Pb2ZrSnO6 (Amm2)

Pb2ZrSnO6 was built from Pb2ZrTiO6 (Amm2; itself made from PbTiO3 by substitution) by replacing Ti by Sn.

VASP relaxed the cell in PBEsol, with PBE PAW potentials (O, Zr_sv, Sn_d, Pb_d), a 520 eV cutoff, Gaussian smearing of 0.02 eV. That geometry also served for r2SCAN (VASP). A copy was also relaxed with the machine-learned potential MACE-MPA-0.

Computing times, on virtual CPUs of a shared server
Method | k-points | One run
PBEsol (VASP) | 7×5×5 | 4 min on 1 CPU
r2SCAN (VASP) | 7×5×5 | 5.4 min on 1 CPU
MACE-MPA-0 | n/a | under 1 s on 1 CPU
One run is the wall time to compute the 10-atom cell from scratch, at fixed geometry with those k-points, plus any analysis of its bands, orbitals and charges, which differs between methods.

A machine-learned potential finds that this structure, once disturbed, distorts and gains at least 12 meV per atom. Spin-orbit coupling is left out of the properties listed below, though the crystal holds Pb.

The crystal is orthorhombic (Amm2). Its primitive cell in extended XYZ format, in Å:
10
Lattice="4.1272 0 0 0 4.1049 4.1516 0 -4.1049 4.1516" pbc="T T T"
O 0 0 0.074
O 2.064 -2.063 4.167
O 2.064 0 6.106
O 0 0 4.171
O 2.064 2.063 4.167
O 2.064 0 1.926
Sn 2.064 0 8.11
Zr 2.064 0 3.919
Pb 0 -2.029 5.723
Pb 0 2.029 5.723

Property | Method and value
Band gap (eV) | PBEsol gives 2.27, r2SCAN gives 2.76
Formation energy (eV/atom) | PBEsol gives −2.037, MACE-MPA-0 gives −2.060
Volume per atom (Å³) | PBEsol gives 14.07, MACE-MPA-0 gives 14.74
Harmonic-mean electron mass (m_e) | PBEsol gives 0.326, r2SCAN gives 0.333
Harmonic-mean hole mass (m_e) | PBEsol gives 0.64, r2SCAN gives 0.66

In PBEsol the gap is direct; the valence edge is mainly O p and Pb s; the conduction edge is mainly Pb p.

At 0 K, MACE-MPA-0 finds it unstable, with imaginary vibration at the zone centre (down to 73i cm⁻¹).